Relaxed structures: InGaN2

Hydrostatic pressure was applied to InGaN2. The atoms and the lattice relaxed at each pressure.

InGaN2 (P3m1), at 3 GPa, relaxed in PBEsol (VASP):
{"group": "P3m1", "cell": {"a": 3.331, "c": 5.472}, "sites": [["Ga", "1a", 0, 0, 0.5018], ["In", "1c", "2/3", "1/3", 0.0014], ["N", "1a", 0, 0, 0.8512], ["N", "1c", "2/3", "1/3", 0.3955]]}

InGaN2 (P3m1), at 6 GPa, relaxed in PBEsol (VASP):
{"group": "P3m1", "cell": {"a": 3.311, "c": 5.446}, "sites": [["Ga", "1a", 0, 0, 0.5016], ["In", "1c", "2/3", "1/3", 0.002], ["N", "1a", 0, 0, 0.8508], ["N", "1c", "2/3", "1/3", 0.3956]]}

InGaN2 (P3m1), at 9 GPa, relaxed in PBEsol (VASP):
{"group": "P3m1", "cell": {"a": 3.291, "c": 5.422}, "sites": [["Ga", "1a", 0, 0, 0.5013], ["In", "1c", "2/3", "1/3", 0.0026], ["N", "1a", 0, 0, 0.8503], ["N", "1c", "2/3", "1/3", 0.3957]]}
